Sr4Sn3 (I-43d)

This crystal was derived from Sr4Bi3 (I-43d) by replacing Bi by Sn.

GPAW relaxed the cell in PBE, with GPAW's PBE PAW data sets, plane waves to 550 eV, Gaussian smearing of 0.1 eV. A copy was also relaxed with the machine-learned potential PET-OMat-S.

Computing times, on virtual CPUs of a shared server
Method | k-points | One run
PBE (GPAW) | 4×4×4 | 4.8 min on 2 CPUs
PET-OMat-S | n/a | under 1 s on 1 CPU
One run is the wall time to compute the 14-atom cell from scratch, at fixed geometry with those k-points, plus any analysis of its bands, orbitals and charges, which differs between methods.

The density of states is a broadened average over interpolated bands, and can be 20% or more from the value at the Fermi level itself.

The crystal is cubic (I-43d). Its primitive cell in extended XYZ format, in Å:
14
Lattice="0 5.0772 -7.1802 0 5.0772 7.1802 7.1802 -5.0772 0" pbc="T T T"
Sr 4.656 3.292 0
Sr 2.524 0.754 -3.59
Sr 3.59 -0.754 2.524
Sr 0 4.323 1.066
Sr 3.59 1.785 6.114
Sr 0 6.862 -2.524
Sr 1.066 0.754 0
Sr 6.114 -1.785 -3.59
Sn 5.385 1.269 -5.385
Sn 4.488 0 -0.898
Sn 6.283 0 4.488
Sn 0.898 7.616 0.898
Sn 2.693 2.539 2.693
Sn 1.795 3.808 -1.795

Property | PBE | PET-OMat-S
Formation energy (eV/atom) | −0.465 | −0.513
Volume per atom (Å³) | 37.39 | 36.93
Bulk modulus (GPa) | n/a | 31
Density of states within 0.4 eV of E_F (states/eV per atom) | 1.16 | n/a
Highest phonon at Γ (cm⁻¹) | n/a | 118

It has no band gap in PBE, and the states at the Fermi level are mainly Sn p and Sr d.

At 0 K, local-orbital PBE in the program CP2K finds no imaginary vibration at the zone centre.